Relaxed structures: HfSi5C3Ge3

In HfSi5C3Ge3, every Hf atom was replaced by Zr, Ta or Pb. Each began in the structure of HfSi5C3Ge3, and the atoms and the lattice relaxed within its symmetry.

PbSi5C3Ge3 (Pm), unstable to distortion according to a learned potential, relaxed in PBEsol (VASP):
{"group": "Pm", "cell": {"a": 8.044, "b": 3.042, "c": 8.36, "beta": 107.02}, "sites": [["C", "1a", 0.3617, 0, 0.2596], ["C", "1a", 0.9461, 0, 0.0587], ["C", "1b", 0.6491, 0.5, 0.1567], ["Ge", "1a", 0.6773, 0, 0.7629], ["Ge", "1b", 0.1739, 0.5, 0.5234], ["Ge", "1b", 0.2391, 0.5, 0.86], ["Pb", "1b", 0.7953, 0.5, 0.4641], ["Si", "1a", 0.1259, 0, 0.2598], ["Si", "1a", 0.4318, 0, 0.501], ["Si", "1a", 0.7161, 0, 0.0722], ["Si", "1b", 0.4189, 0.5, 0.1557], ["Si", "1b", 0.9648, 0.5, 0.926]]}
